Relaxed structures: Ti5NbCo6

In Ti5NbCo6, every Co atom was replaced by Ni or Ir. Each began in the structure of Ti5NbCo6, and the atoms and the lattice relaxed within its symmetry.

Ti5NbCo6 (Immm), relaxed in PBEsol (our DFT code):
{"group": "Immm", "cell": {"a": 4.029, "b": 6.458, "c": 11.706}, "sites": [["Co", "4h", 0, 0.2886, 0.5], ["Co", "8l", 0, 0.2247, 0.168], ["Nb", "2d", 0, 0.5, 0], ["Ti", "2a", 0, 0, 0], ["Ti", "4i", 0, 0, 0.351], ["Ti", "4j", 0, 0.5, 0.3181]]}

Ti5NbCo6 (Immm), relaxed in BEEF-vdW (VASP):
{"group": "Immm", "cell": {"a": 4.087, "b": 6.534, "c": 11.895}, "sites": [["Co", "4h", 0, 0.2882, 0.5], ["Co", "8l", 0, 0.2253, 0.1682], ["Nb", "2d", 0, 0.5, 0], ["Ti", "2a", 0, 0, 0], ["Ti", "4i", 0, 0, 0.3507], ["Ti", "4j", 0, 0.5, 0.3187]]}

Ti5NbCo6 (Immm), relaxed in r2SCAN+rVV10 (our DFT code):
{"group": "Immm", "cell": {"a": 4.034, "b": 6.513, "c": 11.705}, "sites": [["Co", "4h", 0, 0.2896, 0.5], ["Co", "8l", 0, 0.2235, 0.1682], ["Nb", "2d", 0, 0.5, 0], ["Ti", "2a", 0, 0, 0], ["Ti", "4i", 0, 0, 0.3518], ["Ti", "4j", 0, 0.5, 0.3173]]}

Ti5NbCo6 (Immm), relaxed in HSE06 (our DFT code):
{"group": "Immm", "cell": {"a": 4.017, "b": 6.535, "c": 11.695}, "sites": [["Co", "4h", 0, 0.2915, 0.5], ["Co", "8l", 0, 0.2208, 0.1684], ["Nb", "2d", 0, 0.5, 0], ["Ti", "2a", 0, 0, 0], ["Ti", "4i", 0, 0, 0.3534], ["Ti", "4j", 0, 0.5, 0.3167]]}

Ti5NbCo6 (Immm), relaxed in BLYP (SIESTA):
{"group": "Immm", "cell": {"a": 4.141, "b": 6.597, "c": 11.983}, "sites": [["Co", "4h", 0, 0.2895, 0.5], ["Co", "8l", 0, 0.2235, 0.1684], ["Nb", "2d", 0, 0.5, 0], ["Ti", "2a", 0, 0, 0], ["Ti", "4i", 0, 0, 0.3521], ["Ti", "4j", 0, 0.5, 0.3182]]}

Ti5NbNi6 (Immm), relaxed in PBEsol (our DFT code):
{"group": "Immm", "cell": {"a": 4.133, "b": 6.438, "c": 11.858}, "sites": [["Nb", "2d", 0, 0.5, 0], ["Ni", "4h", 0, 0.2988, 0.5], ["Ni", "8l", 0, 0.2149, 0.1703], ["Ti", "2a", 0, 0, 0], ["Ti", "4i", 0, 0, 0.3584], ["Ti", "4j", 0, 0.5, 0.313]]}

Ti5NbNi6 (Immm), relaxed in BEEF-vdW (VASP):
{"group": "Immm", "cell": {"a": 4.196, "b": 6.532, "c": 12.049}, "sites": [["Nb", "2d", 0, 0.5, 0], ["Ni", "4h", 0, 0.2983, 0.5], ["Ni", "8l", 0, 0.216, 0.1704], ["Ti", "2a", 0, 0, 0], ["Ti", "4i", 0, 0, 0.358], ["Ti", "4j", 0, 0.5, 0.3138]]}

Ti5NbNi6 (Immm), relaxed in r2SCAN+rVV10 (our DFT code):
{"group": "Immm", "cell": {"a": 4.147, "b": 6.458, "c": 11.889}, "sites": [["Nb", "2d", 0, 0.5, 0], ["Ni", "4h", 0, 0.2992, 0.5], ["Ni", "8l", 0, 0.2139, 0.1704], ["Ti", "2a", 0, 0, 0], ["Ti", "4i", 0, 0, 0.3583], ["Ti", "4j", 0, 0.5, 0.3134]]}

Ti5NbNi6 (Immm), relaxed in HSE06 (our DFT code):
{"group": "Immm", "cell": {"a": 4.156, "b": 6.487, "c": 11.876}, "sites": [["Nb", "2d", 0, 0.5, 0], ["Ni", "4h", 0, 0.3013, 0.5], ["Ni", "8l", 0, 0.2114, 0.1711], ["Ti", "2a", 0, 0, 0], ["Ti", "4i", 0, 0, 0.3602], ["Ti", "4j", 0, 0.5, 0.314]]}

Ti5NbIr6 (Immm), relaxed in PBEsol (our DFT code):
{"group": "Immm", "cell": {"a": 4.152, "b": 6.996, "c": 12.162}, "sites": [["Ir", "4h", 0, 0.2842, 0.5], ["Ir", "8l", 0, 0.2288, 0.168], ["Nb", "2d", 0, 0.5, 0], ["Ti", "2a", 0, 0, 0], ["Ti", "4i", 0, 0, 0.3547], ["Ti", "4j", 0, 0.5, 0.315]]}

Ti5NbIr6 (Immm), relaxed in BEEF-vdW (VASP):
{"group": "Immm", "cell": {"a": 4.207, "b": 7.071, "c": 12.321}, "sites": [["Ir", "4h", 0, 0.2844, 0.5], ["Ir", "8l", 0, 0.2287, 0.168], ["Nb", "2d", 0, 0.5, 0], ["Ti", "2a", 0, 0, 0], ["Ti", "4i", 0, 0, 0.3548], ["Ti", "4j", 0, 0.5, 0.3152]]}

Ti5NbIr6 (Immm), relaxed in r2SCAN+rVV10 (our DFT code):
{"group": "Immm", "cell": {"a": 4.173, "b": 7.004, "c": 12.203}, "sites": [["Ir", "4h", 0, 0.285, 0.5], ["Ir", "8l", 0, 0.2279, 0.1681], ["Nb", "2d", 0, 0.5, 0], ["Ti", "2a", 0, 0, 0], ["Ti", "4i", 0, 0, 0.355], ["Ti", "4j", 0, 0.5, 0.3152]]}

Ti5NbIr6 (Immm), relaxed in HSE06 (our DFT code):
{"group": "Immm", "cell": {"a": 4.169, "b": 7.002, "c": 12.195}, "sites": [["Ir", "4h", 0, 0.2854, 0.5], ["Ir", "8l", 0, 0.2261, 0.1682], ["Nb", "2d", 0, 0.5, 0], ["Ti", "2a", 0, 0, 0], ["Ti", "4i", 0, 0, 0.3551], ["Ti", "4j", 0, 0.5, 0.3153]]}

Ti5NbIr6 (Immm), relaxed in BLYP (SIESTA):
{"group": "Immm", "cell": {"a": 4.269, "b": 7.13, "c": 12.484}, "sites": [["Ir", "4h", 0, 0.2855, 0.5], ["Ir", "8l", 0, 0.2278, 0.1683], ["Nb", "2d", 0, 0.5, 0], ["Ti", "2a", 0, 0, 0], ["Ti", "4i", 0, 0, 0.3571], ["Ti", "4j", 0, 0.5, 0.3144]]}

Ti5NbIr6 (Immm), held on the lattice of Ti5NbCo6, relaxed in r2SCAN (our DFT code):
{"group": "Immm", "cell": {"a": 4.044, "b": 6.532, "c": 11.736}, "sites": [["Ir", "4h", 0, 0.2848, 0.5], ["Ir", "8l", 0, 0.228, 0.1684], ["Nb", "2d", 0, 0.5, 0], ["Ti", "2a", 0, 0, 0], ["Ti", "4i", 0, 0, 0.3544], ["Ti", "4j", 0, 0.5, 0.3148]]}

Ti5NbIr6 (Immm), held on the lattice of Ti5NbCo6, relaxed in PBEsol (our DFT code):
{"group": "Immm", "cell": {"a": 4.029, "b": 6.458, "c": 11.706}, "sites": [["Ir", "4h", 0, 0.2843, 0.5], ["Ir", "8l", 0, 0.2285, 0.1684], ["Nb", "2d", 0, 0.5, 0], ["Ti", "2a", 0, 0, 0], ["Ti", "4i", 0, 0, 0.3538], ["Ti", "4j", 0, 0.5, 0.3149]]}

Ti5NbIr6 (Immm), held on the lattice of Ti5NbCo6, relaxed in BEEF-vdW (VASP):
{"group": "Immm", "cell": {"a": 4.087, "b": 6.534, "c": 11.896}, "sites": [["Ir", "4h", 0, 0.2841, 0.5], ["Ir", "8l", 0, 0.2287, 0.1684], ["Nb", "2d", 0, 0.5, 0], ["Ti", "2a", 0, 0, 0], ["Ti", "4i", 0, 0, 0.3535], ["Ti", "4j", 0, 0.5, 0.3156]]}

Ti5NbIr6 (Immm), held on the lattice of Ti5NbCo6, relaxed in r2SCAN+rVV10 (our DFT code):
{"group": "Immm", "cell": {"a": 4.034, "b": 6.515, "c": 11.7}, "sites": [["Ir", "4h", 0, 0.2848, 0.5], ["Ir", "8l", 0, 0.228, 0.1684], ["Nb", "2d", 0, 0.5, 0], ["Ti", "2a", 0, 0, 0], ["Ti", "4i", 0, 0, 0.3543], ["Ti", "4j", 0, 0.5, 0.3147]]}

Ti5NbIr6 (Immm), held on the lattice of Ti5NbCo6, relaxed in HSE06 (our DFT code):
{"group": "Immm", "cell": {"a": 4.016, "b": 6.539, "c": 11.692}, "sites": [["Ir", "4h", 0, 0.2856, 0.5], ["Ir", "8l", 0, 0.2272, 0.1684], ["Nb", "2d", 0, 0.5, 0], ["Ti", "2a", 0, 0, 0], ["Ti", "4i", 0, 0, 0.3555], ["Ti", "4j", 0, 0.5, 0.3146]]}
